Relaxed structures: SnBi2Sb2Te7

One point defect at a time was put into SnBi2Sb2Te7: Bi vacancy; Sn-on-Bi antisite. The perfect cell has 36 atoms. Its lattice was held, and the atoms relaxed.

SnBi2Sb2Te7 (P-3m1), relaxed in PBE+D3(BJ) (VASP):
{"group": "P-3m1", "cell": {"a": 4.352, "c": 23.595}, "sites": [["Bi", "2d", "1/3", "2/3", 0.8332], ["Sb", "2d", "1/3", "2/3", 0.5813], ["Sn", "1a", 0, 0, 0], ["Te", "1b", 0, 0, 0.5], ["Te", "2c", 0, 0, 0.2415], ["Te", "2d", "1/3", "2/3", 0.0793], ["Te", "2d", "1/3", "2/3", 0.3471]]}

A neutral Bi vacancy in SnBi2Sb2Te7 (P-3m1), 36-atom cell, spin-polarized, relaxed in PBE+D3(BJ) (VASP):
{"group": "P31m", "cell": {"a": 7.538, "c": 23.595}, "sites": [["Bi", "2b", "1/3", "2/3", 0.8255], ["Bi", "3c", 0, 0.669, 0.164], ["Sb", "1a", 0, 0, 0.5883], ["Sb", "2b", "1/3", "2/3", 0.5852], ["Sb", "3c", 0, 0.6667, 0.4205], ["Sn", "3c", 0, 0.3417, 0.9937], ["Te", "1a", 0, 0, 0.0771], ["Te", "1a", 0, 0, 0.3484], ["Te", "2b", "1/3", "2/3", 0.0777], ["Te", "2b", "1/3", "2/3", 0.3481], ["Te", "3c", 0, 0.3191, 0.7604], ["Te", "3c", 0, 0.3336, 0.2402], ["Te", "3c", 0, 0.3346, 0.5025], ["Te", "3c", 0, 0.6655, 0.6576], ["Te", "3c", 0, 0.6738, 0.9209]]}

A neutral Sn-on-Bi antisite in SnBi2Sb2Te7 (P-3m1), 36-atom cell, relaxed in PBE+D3(BJ) (VASP):
{"group": "P31m", "cell": {"a": 7.538, "c": 23.595}, "sites": [["Bi", "2b", "1/3", "2/3", 0.8317], ["Bi", "3c", 0, 0.6672, 0.1658], ["Sb", "1a", 0, 0, 0.5832], ["Sb", "2b", "1/3", "2/3", 0.5822], ["Sb", "3c", 0, 0.6666, 0.419], ["Sn", "1a", 0, 0, 0.8341], ["Sn", "3c", 0, 0.334, 0.9982], ["Te", "1a", 0, 0, 0.0794], ["Te", "1a", 0, 0, 0.3471], ["Te", "2b", "1/3", "2/3", 0.0785], ["Te", "2b", "1/3", "2/3", 0.3472], ["Te", "3c", 0, 0.327, 0.7595], ["Te", "3c", 0, 0.3334, 0.5003], ["Te", "3c", 0, 0.3337, 0.241], ["Te", "3c", 0, 0.6654, 0.9212], ["Te", "3c", 0, 0.6659, 0.6539]]}
